Relaxed structures: Hf2RuPdP2

The Ru and Pd atoms of Hf2RuPdP2 were arranged in different patterns on the sites that they share. All patterns used one cell of 24 atoms with 8 of these sites, and the atoms and the lattice relaxed.

Hf2RuPdP2 (Fdd2), relaxed in HSE06 (VASP):
{"group": "Fdd2", "cell": {"a": 8.41, "b": 8.414, "c": 11.78}, "sites": [["Hf", "16b", 0.0012, 0.2512, 0.375], ["P", "16b", 0.0069, 0.2431, 0.125], ["Pd", "8a", 0, 0, 0.5], ["Ru", "8a", 0, 0, 0]]}

Hf2RuPdP2 (Fdd2), relaxed in PBEsol (VASP):
{"group": "Fdd2", "cell": {"a": 8.395, "b": 8.396, "c": 11.761}, "sites": [["Hf", "16b", 0.0004, 0.2504, 0.375], ["P", "16b", 0.0072, 0.2427, 0.1251], ["Pd", "8a", 0, 0, 0.5], ["Ru", "8a", 0, 0, 0]]}

Hf2RuPdP2 (Fdd2), relaxed in r2SCAN (VASP):
{"group": "Fdd2", "cell": {"a": 8.444, "b": 8.444, "c": 11.828}, "sites": [["Hf", "16b", 0.0008, 0.2508, 0.625], ["P", "16b", 0.0072, 0.2429, 0.3749], ["Pd", "8a", 0, 0, 0.75], ["Ru", "8a", 0, 0, 0.25]]}

Hf2RuPdP2 (Pmm2), relaxed in HSE06 (VASP):
{"group": "Pmm2", "cell": {"a": 4.168, "b": 4.17, "c": 5.999}, "sites": [["Hf", "1b", 0, 0.5, 0.2522], ["Hf", "1c", 0.5, 0, 0.7477], ["P", "1b", 0, 0.5, 0.7358], ["P", "1c", 0.5, 0, 0.2643], ["Pd", "1a", 0, 0, 0], ["Ru", "1d", 0.5, 0.5, 0.5]]}

Hf2RuPdP2 (Pmm2), relaxed in PBEsol (VASP):
{"group": "Pmm2", "cell": {"a": 4.162, "b": 4.162, "c": 5.982}, "sites": [["Hf", "1b", 0, 0.5, 0.2504], ["Hf", "1c", 0.5, 0, 0.7497], ["P", "1b", 0, 0.5, 0.7351], ["P", "1c", 0.5, 0, 0.2647], ["Pd", "1a", 0, 0, 0.0001], ["Ru", "1d", 0.5, 0.5, 0.5]]}

Hf2RuPdP2 (Pmm2), relaxed in r2SCAN (VASP):
{"group": "Pmm2", "cell": {"a": 4.186, "b": 4.186, "c": 6.018}, "sites": [["Hf", "1b", 0, 0.5, 0.2513], ["Hf", "1c", 0.5, 0, 0.7486], ["P", "1b", 0, 0.5, 0.7356], ["P", "1c", 0.5, 0, 0.2647], ["Pd", "1a", 0, 0, 0.9999], ["Ru", "1d", 0.5, 0.5, 0.4999]]}

Hf2RuPdP2 (Ama2), relaxed in PBEsol (VASP):
{"group": "Ama2", "cell": {"a": 8.391, "b": 8.377, "c": 11.797}, "sites": [["Hf", "4b", 0.25, 0.4983, 0.8733], ["Hf", "4b", 0.25, 0.4995, 0.3764], ["Hf", "8c", 0.0003, 0.253, 0.6251], ["P", "4b", 0.25, 0.007, 0.6286], ["P", "4b", 0.25, 0.4927, 0.621], ["P", "8c", 0.0072, 0.2421, 0.875], ["Pd", "4a", 0, 0, 0.4987], ["Pd", "4b", 0.25, 0.2474, 0.25], ["Ru", "4a", 0, 0, 0.0014], ["Ru", "4b", 0.25, 0.2527, 0.7502]]}

Hf2RuPdP2 (Ama2), relaxed in r2SCAN (VASP):
{"group": "Ama2", "cell": {"a": 8.44, "b": 8.427, "c": 11.866}, "sites": [["Hf", "4b", 0.25, 0.4979, 0.873], ["Hf", "4b", 0.25, 0.5, 0.3767], ["Hf", "8c", 0.0007, 0.2536, 0.6252], ["P", "4b", 0.25, 0.0069, 0.6285], ["P", "4b", 0.25, 0.4927, 0.6208], ["P", "8c", 0.0071, 0.242, 0.8751], ["Pd", "4a", 0, 0, 0.4986], ["Pd", "4b", 0.25, 0.2473, 0.2501], ["Ru", "4a", 0, 0, 0.0016], ["Ru", "4b", 0.25, 0.2534, 0.7503]]}

Hf2RuPdP2 (Cm), relaxed in HSE06 (VASP):
{"group": "Cm", "cell": {"a": 7.274, "b": 4.201, "c": 7.246, "beta": 109.55}, "sites": [["Hf", "2a", 0.1229, 0, 0.3688], ["Hf", "2a", 0.1271, 0.5, 0.8815], ["P", "2a", 0.3708, 0, 0.1122], ["P", "2a", 0.3784, 0.5, 0.6349], ["Pd", "2a", 0.4989, 0, 0.4968], ["Ru", "2a", 0.0019, 0, 0.0057]]}

Hf2RuPdP2 (Cm), relaxed in PBEsol (VASP):
{"group": "Cm", "cell": {"a": 7.259, "b": 4.192, "c": 7.232, "beta": 109.53}, "sites": [["Hf", "2a", 0.1235, 0, 0.3704], ["Hf", "2a", 0.1266, 0.5, 0.8797], ["P", "2a", 0.3708, 0, 0.1125], ["P", "2a", 0.3786, 0.5, 0.636], ["Pd", "2a", 0.4989, 0, 0.4967], ["Ru", "2a", 0.0016, 0, 0.0048]]}

Hf2RuPdP2 (Cm), relaxed in r2SCAN (VASP):
{"group": "Cm", "cell": {"a": 7.302, "b": 4.216, "c": 7.276, "beta": 109.53}, "sites": [["Hf", "2a", 0.1232, 0, 0.3695], ["Hf", "2a", 0.1269, 0.5, 0.8806], ["P", "2a", 0.3707, 0, 0.1123], ["P", "2a", 0.3785, 0.5, 0.6357], ["Pd", "2a", 0.4988, 0, 0.4964], ["Ru", "2a", 0.0019, 0, 0.0055]]}
